Trigonal Ca6PAs3 from first principles

This crystal was derived from Cd6PAs3 (R-3m; itself made from Cd3As2 by substitution) by replacing Cd by Mg, then replacing Mg by Ca.

How was it computed?
We optimised the atoms and lattice with plane-wave PBEsol in our DFT code, keeping the symmetry. We then ran the hybrid HSE06 (our DFT code) on the result. For comparison we relaxed it with the machine-learned potential PET-MAD-S 1.6.

Computing times, on virtual CPUs of a shared Intel Xeon (Granite Rapids) server
Method | k-points | One run
PBEsol (our DFT code) | 5×5×5 | 31 s on 1 CPU
LAK (VASP) | 5×5×5 | not given
HSE06 (our DFT code) | 3×3×3 | 2.4 min on 2 CPUs
PET-MAD-S 1.6 | n/a | under 1 s on 1 CPU
One run is the wall time to compute the 10-atom cell from scratch, at fixed geometry with those k-points, plus any analysis of its bands, orbitals and charges, which differs between methods.

The formation energy's elemental references include orthorhombic P.

What does the calculation predict?
Property | PBEsol | HSE06 | PET-MAD-S 1.6
Band gap (eV) | 0.87 | 1.52 | n/a
Formation energy (eV/atom) | −0.901 | n/a | −1.085
Volume per atom (Å³) | 30.95 | n/a | 31.79
Bulk modulus (GPa) | 40 | n/a | 40
Harmonic-mean electron mass (m_e) | 0.560 | n/a | n/a

In PBEsol the gap is direct; the valence edge is mainly As p; the conduction edge is mainly Ca d.

What is known of its stability?
At 0 K, PBEsol finds no imaginary vibration at the zone centre, though PET-MAD-S 1.6 finds it unstable, with imaginary vibration in a supercell of 80 atoms (down to 35i cm⁻¹).

Where are the atoms?
The crystal is trigonal (R-3m). Its primitive cell in fractional coordinates:
a, b, c = 6.766, 6.766, 6.766 Å; α, β, γ = 88.74°, 88.74°, 88.74°
P 0.5 0.5 0.5
As 0 0 0.5
As 0 0.5 0
As 0.5 0 0
Ca 0.7502 0.7502 0.2624
Ca 0.2624 0.7502 0.7502
Ca 0.2498 0.2498 0.7376
Ca 0.7376 0.2498 0.2498
Ca 0.2498 0.7376 0.2498
Ca 0.7502 0.2624 0.7502